Relaxed structures: AgGaSe2

In AgGaSe2, one Se atom in 16 was replaced by S or As. All runs used one cell of 32 atoms, in which the atoms and the lattice relaxed.

S substituting for Se in AgGaSe2 (I-42d), 1 in 16, relaxed in PBE (GPAW):
32
Lattice="6.0253 -6.0451 0.0081 -6.0253 -6.0451 -0.0081 -6.0403 0 -11.2465" pbc="T T T"
Ga -9.046 -9.05 -11.229
Ag -6.059 -6.032 -11.215
Se -4.385 -7.56 -9.819
Se -7.75 -4.526 -9.819
Se -1.669 -4.507 -9.803
Se -4.391 -1.494 -9.831
Ga -9.087 -6.04 -8.406
Ga -3.018 -6.045 -8.433
Ag -6.05 -3.026 -8.427
Ag -5.933 -9.152 -8.337
Se -7.529 -7.392 -7.052
S -4.528 -10.84 -7.03
Se -1.528 -7.392 -7.008
Se -4.528 -4.695 -7.03
Ag -3.123 -9.152 -5.723
Ga 0.03 -6.04 -5.654
Ga -6.039 -6.045 -5.627
Ag -3.006 -3.026 -5.633
Se -1.363 -10.553 -4.249
Se -4.671 -7.56 -4.241
Se 1.36 -7.539 -4.221
Se -1.307 -4.526 -4.241
Ga -0.011 -9.05 -2.831
Ag -2.998 -6.032 -2.845
Ag 3.023 -6.018 -2.797
Ga 0.015 -3.016 -2.808
Se -1.508 -7.706 -1.407
Se -4.522 -4.361 -1.44
Se 1.506 -4.361 -1.374
Se -1.508 -1.674 -1.407
Ag -0.014 -12.063 -0.008
Ga 2.994 -9.061 0.002

As substituting for Se in AgGaSe2 (I-42d), 1 in 16, spin-polarized, relaxed in PBE (GPAW):
32
Lattice="6.0371 -6.053 -0.0293 -6.0371 -6.053 0.0293 -5.9825 0 -11.2639" pbc="T T T"
Ga -8.985 -9.083 -11.23
Ag -5.985 -0.026 -11.248
Se -4.287 -7.559 -9.881
Se -7.648 -4.576 -9.87
Se -4.303 -1.536 -9.853
Se -1.59 -4.552 -9.833
Ag -6.024 -3.018 -8.459
Ag -5.955 -9.051 -8.43
Ga -2.967 -6.058 -8.424
Ga -9.073 -5.995 -8.397
As -4.494 -10.644 -7.036
Se -7.524 -7.403 -7.045
Se -1.464 -7.403 -7.027
Se -4.494 -4.703 -7.036
Ga 0.086 -5.995 -5.675
Ag -3.032 -9.051 -5.643
Ga -6.02 -6.058 -5.648
Ag -2.964 -3.018 -5.614
Se -1.36 -10.605 -4.268
Se -4.7 -7.559 -4.192
Se 1.352 -7.589 -4.249
Se -1.339 -4.576 -4.202
Ag 3.035 -6.079 -2.854
Ga -0.002 -9.083 -2.843
Ag -3.024 -6.053 -2.777
Ga -0.003 -3.05 -2.819
Se -1.502 -7.75 -1.404
Se -4.55 -4.387 -1.381
Se 1.545 -4.387 -1.428
Se -1.502 -1.693 -1.404
Ag 0.019 -6.053 -0.032
Ga -3.001 -3.05 0.01
